Relaxed structures: GeSi5N8

One point defect at a time was put into GeSi5N8: Si vacancy (site 1 of 2); Si vacancy (site 2 of 2). The perfect cell has 56 atoms. Its lattice was held, and the atoms relaxed.

GeSi5N8 (I-4), relaxed in LDA:
{"group": "I-4", "cell": {"a": 6.455, "c": 6.501}, "sites": [["Ge", "2d", 0, 0.5, 0.75], ["N", "8g", 0.0326, 0.7798, 0.1538], ["N", "8g", 0.0337, 0.7277, 0.5883], ["Si", "2a", 0, 0, 0], ["Si", "8g", 0.121, 0.2498, 0.3732]]}

A neutral Si vacancy (site 1 of 2) in GeSi5N8 (I-4), 56-atom cell, spin-polarized, relaxed in LDA:
55
Lattice="6.455 -6.455 0 -6.455 -6.455 0 0 -6.455 -6.5009" pbc="T T T"
Si -6.426 -12.919 -6.484
N -1.41 -15.861 -5.976
N 1.485 -9.904 -5.93
N -1.463 -9.498 -5.888
N 1.562 -16.304 -5.772
Si -2.432 -14.481 -5.704
Si -4.023 -11.293 -5.655
Si 2.48 -11.285 -5.695
Si -2.421 -8.087 -5.685
N 1.464 -12.715 -5.561
N -1.45 -13.07 -5.491
N -5.029 -12.719 -5.465
N 5.103 -13.161 -5.45
Ge 0.046 -16.114 -4.875
Ge 0.024 -9.733 -4.864
N 3.515 -11.059 -4.318
N -3.475 -8.312 -4.282
N 3.054 -8.224 -4.27
N -3.034 -11.15 -4.22
Si 1.594 -13.695 -4.109
Si -1.598 -5.664 -4.088
Si -1.629 -12.14 -4.05
Si 1.635 -7.247 -4.037
N 0.186 -14.634 -3.822
N -0.219 -11.205 -3.839
N 0.265 -8.281 -3.771
N -0.259 -4.652 -3.777
Si -3.251 -9.726 -3.251
Si 3.209 -9.657 -3.286
N -1.817 -6.719 -2.762
N 1.764 -12.707 -2.709
N -1.757 -13.099 -2.638
N 1.701 -6.266 -2.606
N 1.756 -9.9 -2.484
Si -0.786 -14.491 -2.406
Si 0.805 -11.286 -2.447
Si -0.809 -8.087 -2.397
Si 0.75 -4.834 -2.402
N -1.815 -9.509 -2.282
N -4.661 -9.9 -2.241
N 4.606 -9.419 -2.216
Ge -3.232 -6.461 -1.654
Ge 3.214 -6.486 -1.58
N -0.137 -11.47 -0.96
N -0.254 -5.001 -0.992
N 0.22 -1.42 -0.992
N -0.014 -7.843 -0.941
Si -1.57 -10.463 -0.848
Si -1.664 -3.988 -0.808
Si 1.619 -2.447 -0.823
N 3.121 -7.969 -0.601
N -3.442 -7.921 -0.592
N -3.078 -4.967 -0.618
N 3.487 -4.975 -0.575
Si -0.036 -6.442 -0.009

A neutral Si vacancy (site 2 of 2) in GeSi5N8 (I-4), 56-atom cell, spin-polarized, relaxed in LDA:
{"group": "I-4", "cell": {"a": 9.129, "c": 13.002}, "sites": [["Ge", "8g", 0.2439, 0.7519, 0.8759], ["N", "8g", 0.0818, 0.3735, 0.3302], ["N", "8g", 0.0948, 0.8759, 0.5776], ["N", "8g", 0.0958, 0.3748, 0.823], ["N", "8g", 0.1139, 0.3484, 0.5472], ["N", "8g", 0.1169, 0.857, 0.7963], ["N", "8g", 0.1184, 0.3388, 0.0395], ["N", "8g", 0.1189, 0.8589, 0.077], ["N", "8g", 0.1238, 0.8441, 0.2957], ["Si", "2b", 0, 0, 0.5], ["Si", "2c", 0, 0.5, 0.25], ["Si", "2d", 0, 0.5, 0.75], ["Si", "8g", 0.0596, 0.1857, 0.3136], ["Si", "8g", 0.068, 0.1859, 0.814], ["Si", "8g", 0.0687, 0.6873, 0.5675], ["Si", "8g", 0.0703, 0.6832, 0.0618]]}
